Relaxed structures: B4PAsSb2

In B4PAsSb2, one As atom in 4 was replaced by Si, Ge or Te. All runs used one cell of 32 atoms, in which the atoms and the lattice relaxed.

B4PAsSb2 (R3m), relaxed in r2SCAN+D3(BJ)-ATM:
{"group": "R3m", "cell": {"a": 3.501, "c": 34.393}, "sites": [["As", "3a", 0, 0, 0.5005], ["B", "3a", 0, 0, 0.0574], ["B", "3a", 0, 0, 0.3171], ["B", "3a", 0, 0, 0.56], ["B", "3a", 0, 0, 0.8145], ["P", "3a", 0, 0, 0.0013], ["Sb", "3a", 0, 0, 0.2508], ["Sb", "3a", 0, 0, 0.7485]]}

Si substituting for As in B4PAsSb2 (R3m), 1 in 4, relaxed in r2SCAN:
{"group": "R3m", "cell": {"a": 6.997, "c": 34.573}, "sites": [["As", "9b", 0.1677, 0.3353, 0.8335], ["B", "3a", 0, 0, 0.057], ["B", "3a", 0, 0, 0.317], ["B", "3a", 0, 0, 0.5587], ["B", "3a", 0, 0, 0.8148], ["B", "9b", 0.0005, 0.5003, 0.5594], ["B", "9b", 0.0008, 0.5004, 0.0572], ["B", "9b", 0.1671, 0.3341, 0.6502], ["B", "9b", 0.17, 0.3399, 0.1484], ["P", "3a", 0, 0, 0.0013], ["P", "9b", 0.0001, 0.5, 0.0013], ["Sb", "3a", 0, 0, 0.2508], ["Sb", "3a", 0, 0, 0.7489], ["Sb", "9b", 0.0004, 0.5002, 0.7494], ["Sb", "9b", 0.0019, 0.5009, 0.2508], ["Si", "3a", 0, 0, 0.5005]]}

Si substituting for As in B4PAsSb2 (R3m), 1 in 4, relaxed in PBEsol:
{"group": "R3m", "cell": {"a": 6.961, "c": 34.439}, "sites": [["As", "9b", 0.0021, 0.501, 0.4999], ["B", "3a", 0, 0, 0.1853], ["B", "3a", 0, 0, 0.4413], ["B", "3a", 0, 0, 0.6829], ["B", "3a", 0, 0, 0.9431], ["B", "9b", 0.0007, 0.5004, 0.6829], ["B", "9b", 0.0059, 0.5029, 0.185], ["B", "9b", 0.1669, 0.3339, 0.774], ["B", "9b", 0.1671, 0.3341, 0.2762], ["P", "3a", 0, 0, 0.9988], ["P", "9b", 0.1667, 0.3334, 0.3321], ["Sb", "3a", 0, 0, 0.251], ["Sb", "3a", 0, 0, 0.749], ["Sb", "9b", 0.1669, 0.3338, 0.5838], ["Sb", "9b", 0.1676, 0.3352, 0.0824], ["Si", "3a", 0, 0, 0.4996]]}

Si substituting for As in B4PAsSb2 (R3m), 1 in 4, relaxed in r2SCAN+D3(BJ)-ATM:
{"group": "R3m", "cell": {"a": 6.974, "c": 34.47}, "sites": [["As", "9b", 0.1677, 0.3353, 0.3335], ["B", "3a", 0, 0, 0.0587], ["B", "3a", 0, 0, 0.3148], ["B", "3a", 0, 0, 0.557], ["B", "3a", 0, 0, 0.817], ["B", "9b", 0.0005, 0.5003, 0.0594], ["B", "9b", 0.0008, 0.5004, 0.5572], ["B", "9b", 0.167, 0.3341, 0.1503], ["B", "9b", 0.1699, 0.3397, 0.6484], ["P", "3a", 0, 0, 0.5013], ["P", "9b", 0.0001, 0.5, 0.5013], ["Sb", "3a", 0, 0, 0.2489], ["Sb", "3a", 0, 0, 0.7508], ["Sb", "9b", 0.0004, 0.5002, 0.2495], ["Sb", "9b", 0.0019, 0.5009, 0.7508], ["Si", "3a", 0, 0, 0.0005]]}

Si substituting for As in B4PAsSb2 (R3m), 1 in 4, relaxed in HSE06:
{"group": "R3m", "cell": {"a": 6.971, "c": 34.457}, "sites": [["As", "9b", 0.002, 0.501, 0.4999], ["B", "3a", 0, 0, 0.1853], ["B", "3a", 0, 0, 0.4412], ["B", "3a", 0, 0, 0.683], ["B", "3a", 0, 0, 0.9429], ["B", "9b", 0.0007, 0.5004, 0.6831], ["B", "9b", 0.0057, 0.5029, 0.185], ["B", "9b", 0.1669, 0.3338, 0.7739], ["B", "9b", 0.167, 0.3341, 0.276], ["P", "3a", 0, 0, 0.9987], ["P", "9b", 0.1667, 0.3334, 0.3321], ["Sb", "3a", 0, 0, 0.2511], ["Sb", "3a", 0, 0, 0.7491], ["Sb", "9b", 0.1669, 0.3338, 0.5839], ["Sb", "9b", 0.1676, 0.3351, 0.0825], ["Si", "3a", 0, 0, 0.4996]]}

Ge substituting for As in B4PAsSb2 (R3m), 1 in 4, relaxed in r2SCAN:
{"group": "R3m", "cell": {"a": 7.009, "c": 34.618}, "sites": [["As", "9b", 0.1678, 0.3357, 0.8335], ["B", "3a", 0, 0, 0.0568], ["B", "3a", 0, 0, 0.317], ["B", "3a", 0, 0, 0.5599], ["B", "3a", 0, 0, 0.8146], ["B", "9b", 0.0004, 0.5002, 0.5594], ["B", "9b", 0.0007, 0.5004, 0.0573], ["B", "9b", 0.1672, 0.3343, 0.148], ["B", "9b", 0.1674, 0.3347, 0.6503], ["Ge", "3a", 0, 0, 0.5004], ["P", "3a", 0, 0, 0.0013], ["P", "9b", 0.0002, 0.5001, 0.0014], ["Sb", "3a", 0, 0, 0.2508], ["Sb", "3a", 0, 0, 0.7488], ["Sb", "9b", 0.001, 0.5005, 0.251], ["Sb", "9b", 0.0012, 0.5006, 0.7492]]}

Ge substituting for As in B4PAsSb2 (R3m), 1 in 4, relaxed in PBEsol:
{"group": "R3m", "cell": {"a": 6.974, "c": 34.484}, "sites": [["As", "9b", 0.0023, 0.5012, 0.4999], ["B", "3a", 0, 0, 0.1854], ["B", "3a", 0, 0, 0.4402], ["B", "3a", 0, 0, 0.6828], ["B", "3a", 0, 0, 0.9433], ["B", "9b", 0.0004, 0.5002, 0.1854], ["B", "9b", 0.0013, 0.5006, 0.6828], ["B", "9b", 0.1669, 0.3337, 0.7739], ["B", "9b", 0.167, 0.3341, 0.2761], ["Ge", "3a", 0, 0, 0.4997], ["P", "3a", 0, 0, 0.9988], ["P", "9b", 0.1667, 0.3335, 0.3321], ["Sb", "3a", 0, 0, 0.2511], ["Sb", "3a", 0, 0, 0.749], ["Sb", "9b", 0.1671, 0.3342, 0.0822], ["Sb", "9b", 0.1673, 0.3346, 0.584]]}

Ge substituting for As in B4PAsSb2 (R3m), 1 in 4, relaxed in r2SCAN+D3(BJ)-ATM:
{"group": "R3m", "cell": {"a": 6.986, "c": 34.514}, "sites": [["As", "9b", 0.1678, 0.3356, 0.8335], ["B", "3a", 0, 0, 0.0568], ["B", "3a", 0, 0, 0.317], ["B", "3a", 0, 0, 0.5599], ["B", "3a", 0, 0, 0.8146], ["B", "9b", 0.0004, 0.5002, 0.5594], ["B", "9b", 0.0007, 0.5004, 0.0573], ["B", "9b", 0.1671, 0.3342, 0.148], ["B", "9b", 0.1673, 0.3347, 0.6504], ["Ge", "3a", 0, 0, 0.5004], ["P", "3a", 0, 0, 0.0013], ["P", "9b", 0.0002, 0.5001, 0.0014], ["Sb", "3a", 0, 0, 0.2508], ["Sb", "3a", 0, 0, 0.7489], ["Sb", "9b", 0.001, 0.5005, 0.251], ["Sb", "9b", 0.0012, 0.5006, 0.7492]]}

Ge substituting for As in B4PAsSb2 (R3m), 1 in 4, relaxed in HSE06:
{"group": "R3m", "cell": {"a": 6.984, "c": 34.504}, "sites": [["As", "9b", 0.1678, 0.3356, 0.3334], ["B", "3a", 0, 0, 0.06], ["B", "3a", 0, 0, 0.3146], ["B", "3a", 0, 0, 0.5569], ["B", "3a", 0, 0, 0.817], ["B", "9b", 0.0003, 0.5002, 0.0595], ["B", "9b", 0.0007, 0.5003, 0.5574], ["B", "9b", 0.1667, 0.3334, 0.6478], ["B", "9b", 0.1673, 0.3347, 0.1504], ["Ge", "3a", 0, 0, 0.0004], ["P", "3a", 0, 0, 0.5013], ["P", "9b", 0.0002, 0.5001, 0.5013], ["Sb", "3a", 0, 0, 0.2489], ["Sb", "3a", 0, 0, 0.7509], ["Sb", "9b", 0.0008, 0.5004, 0.751], ["Sb", "9b", 0.0012, 0.5006, 0.2492]]}

Te substituting for As in B4PAsSb2 (R3m), 1 in 4, relaxed in r2SCAN:
{"group": "R3m", "cell": {"a": 7.079, "c": 34.611}, "sites": [["As", "9b", 0.1667, 0.3334, 0.3339], ["B", "3a", 0, 0, 0.0642], ["B", "3a", 0, 0, 0.3141], ["B", "3a", 0, 0, 0.5567], ["B", "3a", 0, 0, 0.8174], ["B", "9b", 0.0227, 0.5114, 0.313], ["B", "9b", 0.1669, 0.3339, 0.8908], ["B", "9b", 0.1672, 0.3344, 0.3935], ["B", "9b", 0.1675, 0.335, 0.151], ["P", "3a", 0, 0, 0.5011], ["P", "9b", 0.0007, 0.5004, 0.5013], ["Sb", "3a", 0, 0, 0.2481], ["Sb", "3a", 0, 0, 0.751], ["Sb", "9b", 0.0021, 0.5011, 0.2473], ["Sb", "9b", 0.1687, 0.3375, 0.0849], ["Te", "3a", 0, 0, 0.0002]]}

Te substituting for As in B4PAsSb2 (R3m), 1 in 4, relaxed in PBEsol:
{"group": "R3m", "cell": {"a": 7.043, "c": 34.449}, "sites": [["As", "9b", 0.0005, 0.5002, 0.5005], ["B", "3a", 0, 0, 0.0567], ["B", "3a", 0, 0, 0.3176], ["B", "3a", 0, 0, 0.5642], ["B", "3a", 0, 0, 0.8141], ["B", "9b", 0.0223, 0.5111, 0.813], ["B", "9b", 0.167, 0.3339, 0.3907], ["B", "9b", 0.1671, 0.3343, 0.8935], ["B", "9b", 0.1674, 0.3348, 0.6511], ["P", "3a", 0, 0, 0.001], ["P", "9b", 0.0007, 0.5004, 0.0011], ["Sb", "3a", 0, 0, 0.2512], ["Sb", "3a", 0, 0, 0.7482], ["Sb", "9b", 0.0019, 0.501, 0.7474], ["Sb", "9b", 0.1688, 0.3376, 0.5851], ["Te", "3a", 0, 0, 0.5002]]}

Te substituting for As in B4PAsSb2 (R3m), 1 in 4, relaxed in r2SCAN+D3(BJ)-ATM:
{"group": "R3m", "cell": {"a": 7.055, "c": 34.502}, "sites": [["As", "9b", 0.1667, 0.3334, 0.8328], ["B", "3a", 0, 0, 0.1859], ["B", "3a", 0, 0, 0.4358], ["B", "3a", 0, 0, 0.6825], ["B", "3a", 0, 0, 0.9433], ["B", "9b", 0.0005, 0.5003, 0.9425], ["B", "9b", 0.001, 0.5005, 0.4399], ["B", "9b", 0.0016, 0.5008, 0.6823], ["B", "9b", 0.1779, 0.3559, 0.5203], ["P", "3a", 0, 0, 0.9989], ["P", "9b", 0.167, 0.334, 0.3321], ["Sb", "3a", 0, 0, 0.2518], ["Sb", "3a", 0, 0, 0.749], ["Sb", "9b", 0.0042, 0.5021, 0.7484], ["Sb", "9b", 0.1677, 0.3354, 0.586], ["Te", "3a", 0, 0, 0.4998]]}

Te substituting for As in B4PAsSb2 (R3m), 1 in 4, relaxed in HSE06:
{"group": "R3m", "cell": {"a": 7.05, "c": 34.482}, "sites": [["As", "9b", 0.0001, 0.5001, 0.0005], ["B", "3a", 0, 0, 0.064], ["B", "3a", 0, 0, 0.3141], ["B", "3a", 0, 0, 0.5568], ["B", "3a", 0, 0, 0.8174], ["B", "9b", 0.022, 0.511, 0.313], ["B", "9b", 0.1669, 0.3338, 0.8909], ["B", "9b", 0.1671, 0.3343, 0.3935], ["B", "9b", 0.1674, 0.3348, 0.1509], ["P", "3a", 0, 0, 0.5011], ["P", "9b", 0.0008, 0.5004, 0.5012], ["Sb", "3a", 0, 0, 0.2482], ["Sb", "3a", 0, 0, 0.751], ["Sb", "9b", 0.0021, 0.501, 0.2474], ["Sb", "9b", 0.1686, 0.3373, 0.0849], ["Te", "3a", 0, 0, 0.0001]]}
